Relaxed structures: W4S7Te

A uniaxial stress strained W4S7Te along [11-20]. Positive strain is tensile. The atoms and the rest of the lattice relaxed, so that the only stress is the imposed one.

W4S7Te (P3m1), -3% uniaxial strain along [11-20], relaxed in PBE+D3(BJ) (VASP):
{"group": "Cm", "cell": {"a": 5.561, "b": 3.098, "c": 24.765, "beta": 90.0}, "sites": [["S", "2a", 0.1635, 0.5, 0.5599], ["S", "2a", 0.1636, 0.5, 0.6871], ["S", "2a", 0.164, 0.5, 0.1981], ["S", "2a", 0.3352, 0, 0.3152], ["S", "2a", 0.3353, 0, 0.4424], ["S", "2a", 0.3366, 0, 0.8046], ["S", "2a", 0.3366, 0, 0.9318], ["Te", "2a", 0.1647, 0.5, 0.0548], ["W", "2a", 0.1665, 0.5, 0.3788], ["W", "2a", 0.1679, 0.5, 0.8682], ["W", "2a", 0.3323, 0, 0.6235], ["W", "2a", 0.3337, 0, 0.1355]]}

W4S7Te (P3m1), -1.5% uniaxial strain along [11-20], relaxed in PBE+D3(BJ) (VASP):
{"group": "Cm", "cell": {"a": 5.546, "b": 3.145, "c": 24.719, "beta": 90.01}, "sites": [["S", "2a", 0.1651, 0.5, 0.802], ["S", "2a", 0.1651, 0.5, 0.3131], ["S", "2a", 0.1652, 0.5, 0.4399], ["S", "2a", 0.3344, 0, 0.5578], ["S", "2a", 0.3345, 0, 0.6846], ["S", "2a", 0.3349, 0, 0.0684], ["S", "2a", 0.335, 0, 0.1953], ["Te", "2a", 0.1655, 0.5, 0.9449], ["W", "2a", 0.1668, 0.5, 0.6212], ["W", "2a", 0.1673, 0.5, 0.1319], ["W", "2a", 0.3329, 0, 0.3765], ["W", "2a", 0.3333, 0, 0.8644]]}

W4S7Te (P3m1), +1.5% uniaxial strain along [11-20], relaxed in PBE+D3(BJ) (VASP):
{"group": "Cm", "cell": {"a": 5.514, "b": 3.241, "c": 24.619, "beta": 90.01}, "sites": [["S", "2a", 0.1681, 0.5, 0.3156], ["S", "2a", 0.1682, 0.5, 0.4419], ["S", "2a", 0.1683, 0.5, 0.805], ["S", "2a", 0.1684, 0.5, 0.9313], ["S", "2a", 0.3315, 0, 0.5603], ["S", "2a", 0.3316, 0, 0.6866], ["S", "2a", 0.3317, 0, 0.1977], ["Te", "2a", 0.3319, 0, 0.0556], ["W", "2a", 0.166, 0.5, 0.6235], ["W", "2a", 0.1666, 0.5, 0.1356], ["W", "2a", 0.3337, 0, 0.3788], ["W", "2a", 0.3339, 0, 0.8682]]}

W4S7Te (P3m1), +3% uniaxial strain along [11-20], relaxed in PBE+D3(BJ) (VASP):
{"group": "Cm", "cell": {"a": 5.497, "b": 3.289, "c": 24.571, "beta": 90.02}, "sites": [["S", "2a", 0.17, 0.5, 0.5583], ["S", "2a", 0.1701, 0.5, 0.0688], ["S", "2a", 0.1702, 0.5, 0.6843], ["S", "2a", 0.1703, 0.5, 0.1948], ["S", "2a", 0.329, 0, 0.3136], ["S", "2a", 0.3292, 0, 0.4395], ["S", "2a", 0.33, 0, 0.8025], ["Te", "2a", 0.3307, 0, 0.9442], ["W", "2a", 0.1647, 0.5, 0.3765], ["W", "2a", 0.1666, 0.5, 0.8643], ["W", "2a", 0.3345, 0, 0.6212], ["W", "2a", 0.3347, 0, 0.1318]]}

W4S7Te (P3m1), +3% uniaxial strain along [11-20], other dimensions held, relaxed in PBE+D3(BJ) (VASP):
{"group": "Cm", "cell": {"a": 5.531, "b": 3.289, "c": 24.671, "beta": 90.0}, "sites": [["S", "2a", 0.1693, 0.5, 0.684], ["S", "2a", 0.1693, 0.5, 0.5587], ["S", "2a", 0.1698, 0.5, 0.069], ["S", "2a", 0.1698, 0.5, 0.1943], ["S", "2a", 0.3302, 0, 0.3139], ["S", "2a", 0.3302, 0, 0.4391], ["S", "2a", 0.3303, 0, 0.803], ["Te", "2a", 0.3307, 0, 0.9439], ["W", "2a", 0.1653, 0.5, 0.3765], ["W", "2a", 0.1662, 0.5, 0.8645], ["W", "2a", 0.3342, 0, 0.6213], ["W", "2a", 0.3347, 0, 0.1317]]}
